Relaxed structures: SiGe

A uniaxial stress strained SiGe along [11-20]. Positive strain is tensile. Indices refer to the conventional cell of the ordered crystal (R-3m). On the cubic axes of the simpler crystal in which Si and Ge aren't told apart, [11-20] is of the type <110>. The atoms and the rest of the lattice relaxed, so that the only stress is the imposed one.

SiGe (R-3m), +1% uniaxial strain along [11-20], relaxed in PBEsol (GPAW):
{"group": "C2/m", "cell": {"a": 6.786, "b": 3.968, "c": 6.792, "beta": 109.28}, "sites": [["Ge", "4i", 0.1895, 0, 0.5669], ["Si", "4i", 0.1863, 0.5, 0.0575]]}

SiGe (R-3m), +2% uniaxial strain along [11-20], relaxed in PBEsol (GPAW):
{"group": "C2/m", "cell": {"a": 6.768, "b": 4.007, "c": 6.774, "beta": 109.1}, "sites": [["Ge", "4i", 0.1898, 0, 0.5665], ["Si", "4i", 0.1866, 0.5, 0.0572]]}

SiGe (R-3m), +3% uniaxial strain along [11-20], relaxed in PBEsol (GPAW):
{"group": "C2/m", "cell": {"a": 6.749, "b": 4.046, "c": 6.755, "beta": 108.9}, "sites": [["Ge", "4i", 0.1902, 0, 0.5661], ["Si", "4i", 0.1869, 0.5, 0.0569]]}

SiGe (R-3m), +3% uniaxial strain along [11-20], other dimensions held, relaxed in PBEsol (GPAW):
{"group": "C2/m", "cell": {"a": 6.804, "b": 4.046, "c": 6.81, "beta": 109.46}, "sites": [["Ge", "4i", 0.1901, 0, 0.5661], ["Si", "4i", 0.1868, 0.5, 0.0571]]}
